Relaxed structures: Ba3Bi2O7

In Ba3Bi2O7, every O atom was replaced by C, N, S or Se. Each began in the structure of Ba3Bi2O7, and the atoms and the lattice relaxed within its symmetry.

Ba3Bi2O7 (I4/mmm), unstable to distortion according to a learned potential, relaxed in PBEsol (VASP):
{"group": "I4/mmm", "cell": {"a": 4.363, "c": 21.977}, "sites": [["Ba", "2a", 0, 0, 0], ["Ba", "4e", 0, 0, 0.1859], ["Bi", "4e", 0, 0, 0.3993], ["O", "2b", 0, 0, 0.5], ["O", "4e", 0, 0, 0.2992], ["O", "8g", 0, 0.5, 0.099]]}

Ba3Bi2C7 (I4/mmm), unstable to distortion according to a learned potential, relaxed in PBEsol (VASP):
{"group": "I4/mmm", "cell": {"a": 4.269, "c": 24.946}, "sites": [["Ba", "2a", 0, 0, 0], ["Ba", "4e", 0, 0, 0.1892], ["Bi", "4e", 0, 0, 0.3879], ["C", "2b", 0, 0, 0.5], ["C", "4e", 0, 0, 0.2988], ["C", "8g", 0, 0.5, 0.0735]]}

Ba3Bi2N7 (I4/mmm), relaxed in PBEsol (VASP):
{"group": "I4/mmm", "cell": {"a": 4.368, "c": 22.124}, "sites": [["Ba", "2a", 0, 0, 0], ["Ba", "4e", 0, 0, 0.185], ["Bi", "4e", 0, 0, 0.4002], ["N", "2b", 0, 0, 0.5], ["N", "4e", 0, 0, 0.3033], ["N", "8g", 0, 0.5, 0.0943]]}

Ba3Bi2S7 (I4/mmm), unstable to distortion according to a learned potential, relaxed in PBEsol (VASP):
{"group": "I4/mmm", "cell": {"a": 5.154, "c": 25.611}, "sites": [["Ba", "2a", 0, 0, 0], ["Ba", "4e", 0, 0, 0.1769], ["Bi", "4e", 0, 0, 0.3943], ["S", "2b", 0, 0, 0.5], ["S", "4e", 0, 0, 0.2941], ["S", "8g", 0, 0.5, 0.0929]]}

Ba3Bi2Se7 (I4/mmm), unstable to distortion according to a learned potential, relaxed in PBEsol (VASP):
{"group": "I4/mmm", "cell": {"a": 5.367, "c": 26.655}, "sites": [["Ba", "2a", 0, 0, 0], ["Ba", "4e", 0, 0, 0.1722], ["Bi", "4e", 0, 0, 0.3901], ["Se", "2b", 0, 0, 0.5], ["Se", "4e", 0, 0, 0.2896], ["Se", "8g", 0, 0.5, 0.0853]]}

Ba3Bi2N7 (I4/mmm), held on the lattice of Ba3Bi2O7, relaxed in r2SCAN (VASP):
{"group": "I4/mmm", "cell": {"a": 4.378, "c": 22.182}, "sites": [["Ba", "2a", 0, 0, 0], ["Ba", "4e", 0, 0, 0.1854], ["Bi", "4e", 0, 0, 0.4009], ["N", "2b", 0, 0, 0.5], ["N", "4e", 0, 0, 0.3045], ["N", "8g", 0, 0.5, 0.0948]]}

Ba3Bi2N7 (I4/mmm), held on the lattice of Ba3Bi2O7, relaxed in PBEsol (VASP):
{"group": "I4/mmm", "cell": {"a": 4.363, "c": 21.977}, "sites": [["Ba", "2a", 0, 0, 0], ["Ba", "4e", 0, 0, 0.185], ["Bi", "4e", 0, 0, 0.4], ["N", "2b", 0, 0, 0.5], ["N", "4e", 0, 0, 0.3029], ["N", "8g", 0, 0.5, 0.0942]]}
